Computed properties of VWFe4Al2 (P4/mmm)

VWFe4Al2 was derived from VFe2Al (Fm-3m) by making a 1 + 1 superlattice of V and W (001) planes.

How was it computed?
PBEsol: plane-wave DFT (Quantum ESPRESSO), gave the structure
PET-OMat-S: machine-learned potential, relaxed for itself
r2SCAN: meta-GGA DFT (VASP), at the PBEsol geometry
LDA: all-electron DFT (FLEUR), at the PBEsol geometry

Computing times, on virtual CPUs of a shared Intel Xeon (Granite Rapids) server
Method | k-points | One run
PBEsol (Quantum ESPRESSO) | 9×9×7 | 3.8 min on 8 CPUs
LDA (FLEUR) | 9×9×7 | not given
r2SCAN (VASP) | 9×9×7 | not given
PET-OMat-S | n/a | under 1 s on 1 CPU
One run is the wall time to compute the 8-atom cell from scratch, at fixed geometry with those k-points, plus any analysis of its bands, orbitals and charges, which differs between methods.

The density of states is a broadened average over interpolated bands, and can be 20% or more from the value at the Fermi level itself. The orbitals' densities at the program's own Fermi level add up to more than the PBEsol density of states. Two such values in three are over 10% too low, and some by half. The spins were started parallel, and another order may lie lower.

Where are the atoms?
{"space_group": "P4/mmm (No. 123)", "abc_angstrom": [4.041, 4.041, 5.716], "angles": [90, 90, 90], "sites": [["Al", "1a", 0, 0, 0], ["Al", "1d", 0.5, 0.5, 0.5], ["W", "1c", 0.5, 0.5, 0], ["V", "1b", 0, 0, 0.5], ["Fe", "4i", 0, 0.5, 0.2537]]}

What does the calculation predict?
Property | Method and value
Formation energy (eV/atom) | PBEsol gives −0.339, PET-OMat-S gives −0.338
Spin moment per atom (μB) | PBEsol gives 0.09, r2SCAN gives 0.11, LDA gives 0.00
Volume per atom (Å³) | PBEsol gives 11.67, PET-OMat-S gives 12.06
Bulk modulus (GPa) | PET-OMat-S gives 221
Density of states within 0.4 eV of E_F (states/eV per atom) | PBEsol gives 0.59, r2SCAN gives 0.48, LDA gives 0.62

It has no band gap in PBEsol, and the states at the Fermi level are mainly Fe d.

What is known of its stability?
At 0 K, PET-OMat-S finds no imaginary vibration in a supercell of 64 atoms.